Relaxed structures: AlF3

One point defect at a time was put into AlF3: F vacancy; Al interstitial. The perfect cell has 32 atoms. Its lattice was held, and the atoms relaxed.

A neutral F vacancy in AlF3 (R-3c), 32-atom cell, spin-polarized, relaxed in PBEsol (GPAW):
{"group": "C2", "cell": {"a": 10.141, "b": 9.883, "c": 7.08, "beta": 92.07}, "sites": [["Al", "4c", 0, 0.9996, 0.75], ["Al", "4c", 0.0001, 0.5007, 0.7548], ["Al", "4c", 0.2497, 0.2501, 0.7506], ["Al", "4c", 0.2498, 0.2499, 0.2493], ["F", "2a", 0, 0.9581, 0], ["F", "2b", 0, 0.0412, 0.5], ["F", "2b", 0, 0.537, 0.5], ["F", "4c", 0.102, 0.3525, 0.7171], ["F", "4c", 0.103, 0.648, 0.209], ["F", "4c", 0.1033, 0.1463, 0.2082], ["F", "4c", 0.1034, 0.853, 0.708], ["F", "4c", 0.1465, 0.3972, 0.284], ["F", "4c", 0.1469, 0.1028, 0.7911], ["F", "4c", 0.147, 0.8968, 0.2918], ["F", "4c", 0.1477, 0.6029, 0.7921], ["F", "4c", 0.2478, 0.2106, 0.4999], ["F", "4c", 0.2485, 0.7908, 0.9999]]}

A neutral Al interstitial in AlF3 (R-3c), 32-atom cell, spin-polarized, relaxed in PBEsol (GPAW):
{"group": "R3", "cell": {"a": 9.883, "c": 12.576}, "sites": [["Al", "3a", 0, 0, 0.0177], ["Al", "3a", 0, 0, 0.2517], ["Al", "3a", 0, 0, 0.4845], ["Al", "9b", 0.0167, 0.5071, 0.5015], ["Al", "9b", 0.1737, 0.3502, 0.3343], ["F", "9b", 0.0001, 0.7109, 0.7512], ["F", "9b", 0.0001, 0.7751, 0.2513], ["F", "9b", 0.0002, 0.1822, 0.7512], ["F", "9b", 0.0395, 0.877, 0.9247], ["F", "9b", 0.0407, 0.374, 0.9179], ["F", "9b", 0.047, 0.1957, 0.426], ["F", "9b", 0.1625, 0.1228, 0.5776], ["F", "9b", 0.1852, 0.4717, 0.7433]]}
